Relaxed structures: Ag5Pb2O6

In Ag5Pb2O6, one Ag atom in 10 (3-fold site) was replaced by Na or In. All runs used one cell of 26 atoms, in which the atoms and the lattice relaxed.

Ag5Pb2O6 (P-31m), relaxed in PBEsol:
{"group": "P-31m", "cell": {"a": 5.914, "c": 6.427}, "sites": [["Ag", "2e", 0, 0, 0.2202], ["Ag", "3f", 0, 0.5, 0], ["O", "6k", 0, 0.3751, 0.3058], ["Pb", "2d", "1/3", "2/3", 0.5]]}

Na substituting for Ag (3-fold site) in Ag5Pb2O6 (P-31m), 1 in 10, relaxed in PBEsol:
{"group": "P31m", "cell": {"a": 5.947, "c": 12.81}, "sites": [["Ag", "1a", 0, 0, 0.4077], ["Ag", "1a", 0, 0, 0.6264], ["Ag", "1a", 0, 0, 0.8688], ["Ag", "3c", 0, 0.4923, 0.9975], ["Ag", "3c", 0, 0.5031, 0.4968], ["Na", "1a", 0, 0, 0.1481], ["O", "3c", 0, 0.3779, 0.6501], ["O", "3c", 0, 0.3816, 0.1516], ["O", "3c", 0, 0.6228, 0.8458], ["O", "3c", 0, 0.6345, 0.3439], ["Pb", "2b", "1/3", "2/3", 0.2482], ["Pb", "2b", "1/3", "2/3", 0.7479]]}

Na substituting for Ag (3-fold site) in Ag5Pb2O6 (P-31m), 1 in 10, relaxed in r2SCAN:
{"group": "P31m", "cell": {"a": 5.968, "c": 12.903}, "sites": [["Ag", "1a", 0, 0, 0.4066], ["Ag", "1a", 0, 0, 0.6267], ["Ag", "1a", 0, 0, 0.8696], ["Ag", "3c", 0, 0.4895, 0.9973], ["Ag", "3c", 0, 0.5046, 0.4964], ["Na", "1a", 0, 0, 0.1573], ["O", "3c", 0, 0.3803, 0.1525], ["O", "3c", 0, 0.3813, 0.6511], ["O", "3c", 0, 0.6194, 0.8443], ["O", "3c", 0, 0.6322, 0.3417], ["Pb", "2b", "1/3", "2/3", 0.2473], ["Pb", "2b", "1/3", "2/3", 0.7477]]}

In substituting for Ag (3-fold site) in Ag5Pb2O6 (P-31m), 1 in 10, relaxed in PBEsol:
{"group": "P3", "cell": {"a": 5.957, "c": 12.888}, "sites": [["Ag", "1b", "1/3", "2/3", 0.3969], ["Ag", "1b", "1/3", "2/3", 0.616], ["Ag", "1b", "1/3", "2/3", 0.8983], ["Ag", "3d", 0.3298, 0.1476, 0.9977], ["Ag", "3d", 0.331, 0.1666, 0.5022], ["In", "1b", "1/3", "2/3", 0.1059], ["O", "3d", 0.0133, 0.3072, 0.1505], ["O", "3d", 0.3205, 0.2907, 0.3522], ["O", "3d", 0.3349, 0.2903, 0.8459], ["O", "3d", 0.3349, 0.0411, 0.6539], ["Pb", "1a", 0, 0, 0.2573], ["Pb", "1a", 0, 0, 0.7499], ["Pb", "1c", "2/3", "1/3", 0.2512], ["Pb", "1c", "2/3", "1/3", 0.7499]]}

In substituting for Ag (3-fold site) in Ag5Pb2O6 (P-31m), 1 in 10, relaxed in r2SCAN:
{"group": "P3", "cell": {"a": 5.992, "c": 12.942}, "sites": [["Ag", "1b", "1/3", "2/3", 0.3931], ["Ag", "1b", "1/3", "2/3", 0.618], ["Ag", "1b", "1/3", "2/3", 0.899], ["Ag", "3d", 0.3294, 0.1472, 0.9987], ["Ag", "3d", 0.3312, 0.1649, 0.5019], ["In", "1b", "1/3", "2/3", 0.1068], ["O", "3d", 0.0257, 0.3069, 0.1519], ["O", "3d", 0.3194, 0.2863, 0.3509], ["O", "3d", 0.3348, 0.0441, 0.6554], ["O", "3d", 0.3348, 0.2869, 0.8441], ["Pb", "1a", 0, 0, 0.2575], ["Pb", "1a", 0, 0, 0.7501], ["Pb", "1c", "2/3", "1/3", 0.2493], ["Pb", "1c", "2/3", "1/3", 0.7502]]}
